Orthorhombic Cd2PtO4 from first principles

Cd2PtO4 was built from Ca2PtO4 (Pbam) by replacing Ca by Cd.

How was it computed?
Our DFT code relaxed the cell in HSE06, with our DFT code's soft PAW datasets, plane waves to 420 eV, Gaussian smearing of 0.02 eV, and energies, forces and stresses corrected to twice the k-points along each axis by r2SCAN's change. A copy was also relaxed with r2SCAN (our DFT code) and the machine-learned potential MACE-MPA-0.

Computing times, on virtual CPUs of a shared AMD EPYC server
Method | k-points | One run
HSE06 (our DFT code) | 3×2×5 | 78 s on 1 CPU
r2SCAN (our DFT code) | 4×3×7 | 49 s on 1 CPU
r2SCAN+rVV10 (VASP) | 4×3×7 | not given
TASK (VASP) | 4×3×7 | not given
revM11 (VASP) | 2×2×4 | not given
MACE-MPA-0 | n/a | under 1 s on 1 CPU
One run is the wall time to compute the 14-atom cell from scratch, at fixed geometry with those k-points, plus any analysis of its bands, orbitals and charges, which differs between methods. Semilocal runs correct the energies, forces and stresses of HSE06 (our DFT code) for a coarse k-mesh, and a single run's time leaves them out.

Spin-orbit coupling is left out of the properties listed below, though the crystal holds Pt. The HSE06 k-mesh is coarse, which can put its gap about 0.05 eV off.

Where are the atoms?
data_Cd2PtO4
_symmetry_space_group_name_H-M 'Pbam'
_symmetry_Int_Tables_number 55
_cell_length_a 5.533
_cell_length_b 9.828
_cell_length_c 3.135
_cell_angle_alpha 90
_cell_angle_beta 90
_cell_angle_gamma 90
loop_
_atom_site_label
_atom_site_fract_x
_atom_site_fract_y
_atom_site_fract_z
O1 0.2221 0.0371 0
O2 0.3619 0.3114 0.5
Cd1 0.057 0.3218 0
Pt1 0 0 0.5

What does the calculation predict?
Property | Method and value
Band gap (eV) | HSE06 gives 2.04, r2SCAN gives 1.01
Formation energy (eV/atom) | HSE06 gives −0.889, r2SCAN gives −1.059, MACE-MPA-0 gives −0.993
Volume per atom (Å³) | HSE06 gives 12.18, r2SCAN gives 12.25, MACE-MPA-0 gives 12.90
Bulk modulus (GPa) | MACE-MPA-0 gives 113
Harmonic-mean electron mass (m_e) | r2SCAN gives 0.273

In HSE06 the gap is indirect. revM11 typically makes a semiconductor's gap 4.3 eV too wide. The hybrid revM11 in the program VASP disagrees on the band gap, giving 7.95 eV. PBEsol in our DFT code disagrees on the bulk modulus, giving 159 GPa.

What is known of its stability?
At 0 K, HSE06 finds no imaginary vibration at the zone centre.